Zr4SnC2Sb (P-6m2)

The starting structure is a calculated one from the Open Quantum Materials Database.

Method
Structure relaxed by r2SCAN in our DFT code. Also run on that structure: the hybrid HSE06 (our DFT code). Relaxed separately: PBEsol (our DFT code).

Computing times, on virtual CPUs of a shared AMD EPYC server
Method | k-points | One run
r2SCAN (our DFT code) | 12×12×3 | 58 s on 1 CPU
r2SCAN (VASP) | 12×12×3 | not given
PBEsol (our DFT code) | 12×12×3 | 32 s on 1 CPU
OFR2 (VASP) | 12×12×3 | not given
MS0 (VASP) | 12×12×3 | not given
r2SCAN+SOC (our DFT code) | 12×12×3 | 74 s on 2 CPUs
HSE06 (our DFT code) | 11×11×3 | 56 s on 8 CPUs
One run is the wall time to compute the 8-atom cell from scratch, at fixed geometry with those k-points, plus any analysis of its bands, orbitals and charges, which differs between methods.

The formation energy's elemental references include diamond-cubic C. HSE06 tends to make a metal's bands too wide and its moments too large, so a GGA is often nearer to measurement. The density of states is a broadened average over interpolated bands, and can be 20% or more from the value at the Fermi level itself.

Structure
The crystal is hexagonal (P-6m2). Its primitive cell in JSON:
{"lattice_angstrom": [[3.4175, 0.0, 0.0], [-1.7088, 2.9597, 0.0], [0.0, 0.0, 14.2842]], "species": ["C", "C", "Zr", "Zr", "Zr", "Zr", "Sn", "Sb"], "fractional": [[0.6667, 0.3333, 0.2539], [0.6667, 0.3333, 0.7461], [0.0, 0.0, 0.3405], [0.0, 0.0, 0.6595], [0.3333, 0.6667, 0.1678], [0.3333, 0.6667, 0.8322], [0.0, 0.0, 0.0], [0.3333, 0.6667, 0.5]]}

Properties
Property | Method and value
Formation energy (eV/atom) | r2SCAN gives −0.921, PBEsol gives −0.891
Volume per atom (Å³) | r2SCAN gives 18.06, PBEsol gives 17.54
Bulk modulus (GPa) | PBEsol gives 141
Density of states at E_F (states/eV per atom) | r2SCAN gives 0.48, HSE06 gives 0.41, PBEsol gives 0.48
Shear modulus (GPa) | PBEsol gives 72
Debye temperature from elasticity (K) | PBEsol gives 397

It has no band gap in r2SCAN, and the states at the Fermi level are mainly Zr d. It has none in HSE06 either.

Stability
At 0 K, PBEsol finds no imaginary vibration at the zone centre.